Crystal record: Ti5Pd2 (I4/mmm)

This crystal was built from Ta5Pd2 (I4/mmm) by replacing Ta by Ti.

We optimised the atoms and lattice with plane-wave r2SCAN in VASP, keeping the symmetry. For comparison we relaxed it with PBEsol (VASP) and the machine-learned potential PET-OMat-S.

Computing times, on virtual CPUs of a shared Intel Xeon server
Method | k-points | One run
r2SCAN (VASP) | 10×10×10 | not given
PBEsol (VASP) | 10×10×10 | not given
mBEEF (VASP) | 10×10×10 | not given
PET-OMat-S | n/a | under 1 s on 1 CPU
PBEsol+DMFT (w2dynamics) | 10×10×10 | 14 min on 16 CPUs
One run is the wall time to compute the 7-atom cell from scratch, at fixed geometry with those k-points, plus any analysis of its bands, orbitals and charges, which differs between methods. DMFT's k-points and times are for primitive cells, which can have fewer atoms, and one run covers its bands and all the iterations of its loop.

A machine-learned potential finds that this structure, once disturbed, distorts and gains at least 19 meV per atom. The density of states is a broadened average over interpolated bands, and can be 20% or more from the value at the Fermi level itself.

data_Ti5Pd2
_symmetry_space_group_name_H-M 'I4/mmm'
_symmetry_Int_Tables_number 139
_cell_length_a 3.341
_cell_length_b 3.341
_cell_length_c 20.534
_cell_angle_alpha 90
_cell_angle_beta 90
_cell_angle_gamma 90
loop_
_atom_site_label
_atom_site_fract_x
_atom_site_fract_y
_atom_site_fract_z
Pd1 0 0 0.2905
Ti1 0 0 0
Ti2 0 0 0.1501
Ti3 0 0 0.4324

Property | Method and value
Formation energy (eV/atom) | r2SCAN gives −0.280, PBEsol gives −0.283, PET-OMat-S gives −0.267
Volume per atom (Å³) | r2SCAN gives 16.37, PBEsol gives 15.81, PET-OMat-S gives 16.56
Bulk modulus (GPa) | PET-OMat-S gives 117
Density of states at E_F (states/eV per atom) | r2SCAN gives 1.14, PBEsol gives 1.15

It has no band gap in r2SCAN, and the states at the Fermi level are mainly Ti d. Dynamical mean-field theory (PBEsol+DMFT in w2dynamics; U = 5.1 eV and J = 0.7 eV on Pd d; U = 3.7 eV and J = 0.57 eV on Ti d) describes the paramagnet at 600 K. Such results depend on U and J. The paramagnet is a Fermi liquid. It has a mass enhancement of 1.2 and no large unscreened d moment.

At 0 K, PET-OMat-S finds it unstable, with imaginary vibration in a supercell of 28 atoms (down to 120i cm⁻¹).